Computed properties of Au2Pd2SnSb (R3m)

This crystal was modelled from Au2In2SnSb (R3m; itself made from AuIn2 by substitution) by replacing In by Pd.

Method
The geometry is from r2SCAN (500 eV cutoff) under symmetry constraints. Values from the hybrid HSE06 follow a separate relaxation.

Computing times, on virtual CPUs of a shared AMD EPYC server
Method | k-points | One run
r2SCAN | 9×9×9 | 2 min on 1 CPU
r2SCAN+SOC | 9×9×9 | 2.2 min on 2 CPUs
HSE06 | 7×7×7 | 83 s on 6 CPUs
One run is the wall time to compute the 6-atom cell from scratch, at fixed geometry with those k-points, plus any analysis of its bands, orbitals and charges, which differs between methods.

The cell's proportions changed by 24% as it relaxed. The plasma energy is the unscreened one, from the bands' slopes on the Fermi surface, which was sampled on a fine grid of its own, and not on the k-mesh. It is not the plasmon's energy, which is shifted by transitions between bands. Among metals that have been measured, Drude fits to optical data mostly come within 10% of such values for simple and noble metals. They are up to about 40% lower for transition metals and their compounds, and lower still for strongly correlated ones. The mean over directions is a root mean square. Spin-orbit coupling can matter with Au: in tests on metals with 5d elements, it lowered the plasma energy by 5% typically and 17% at most. The product ρλ of resistivity and mean free path follows from the Fermi surface alone, which was sampled on a fine grid of its own, and not on the k-mesh. It assumes one mean free path λ for all electrons, and gives neither ρ nor λ by itself. The smaller it is, the less resistivity a thin film's or wire's surfaces add. As a guide to real films it is rough: among metals that have been measured, fits to resistivity against thickness match it for some, and are larger for most, at times tenfold. The mean over directions is a harmonic one. Spin-orbit coupling can matter with Au: in tests on W and Pt, it raised ρλ by 10 to 25%. HSE06 tends to make a metal's bands too wide and its moments too large, so a GGA is often nearer to measurement.

Structure
Trigonal, R3m (No. 160, hexagonal axes), with a = 4.085 Å, c = 26.149 Å
Pd 3a (0, 0, 0.1097), 3a (0, 0, 0.8904)
Sn 3a (0, 0, 0.3935)
Sb 3a (0, 0, 0.6061)
Au 3a (0, 0, 0.0007), 3a (0, 0, 0.4995)

Properties
Property | r2SCAN | HSE06
Formation energy (eV/atom) | −0.145 | −0.226
Volume per atom (Å³) | 20.99 | 20.89
Drude plasma energy (mean over directions), in eV | 4.90 | n/a
Resistivity times mean free path, ρλ (mean over directions), in 10⁻¹⁶ Ω m² | 15.7 | n/a

It has no band gap in r2SCAN. It has none in HSE06 either.

Stability
At 0 K, the machine-learned potential PET-OMAD-S finds almost no stiffness against one strain.